Relaxed structures: Zr2Ti2Ge3

In Zr2Ti2Ge3, every Ti atom was replaced by Nb, Hf or Ta. Each began in the structure of Zr2Ti2Ge3, and the atoms and the lattice relaxed within its symmetry.

Zr2Hf2Ge3 (C2/m), relaxed in PBEsol (Quantum ESPRESSO):
{"group": "C2/m", "cell": {"a": 12.096, "b": 3.828, "c": 6.354, "beta": 98.04}, "sites": [["Ge", "2a", 0, 0, 0], ["Ge", "4i", 0.2409, 0.5, 0.2534], ["Hf", "4i", 0.118, 0, 0.3863], ["Zr", "4i", 0.1251, 0.5, 0.8657]]}

Zr2Ta2Ge3 (C2/m), relaxed in PBEsol (Quantum ESPRESSO):
{"group": "C2/m", "cell": {"a": 10.361, "b": 3.672, "c": 7.073, "beta": 111.73}, "sites": [["Ge", "2a", 0, 0, 0], ["Ge", "4i", 0.1865, 0.5, 0.1973], ["Ta", "4i", 0.1302, 0, 0.4267], ["Zr", "4i", 0.1113, 0.5, 0.7752]]}

Zr2Hf2Ge3 (C2/m), held on the lattice of Zr2Ti2Ge3, relaxed in r2SCAN (VASP):
{"group": "C2/m", "cell": {"a": 12.133, "b": 3.837, "c": 6.241, "beta": 101.2}, "sites": [["Ge", "2a", 0, 0, 0], ["Ge", "4i", 0.2418, 0.5, 0.2422], ["Hf", "4i", 0.1255, 0, 0.383], ["Zr", "4i", 0.1174, 0.5, 0.8485]]}

Zr2Hf2Ge3 (C2/m), held on the lattice of Zr2Ti2Ge3, relaxed in PBEsol (Quantum ESPRESSO):
{"group": "C2/m", "cell": {"a": 11.729, "b": 3.853, "c": 6.113, "beta": 99.39}, "sites": [["Ge", "2a", 0, 0, 0], ["Ge", "4i", 0.238, 0.5, 0.2409], ["Hf", "4i", 0.1211, 0, 0.3898], ["Zr", "4i", 0.118, 0.5, 0.844]]}
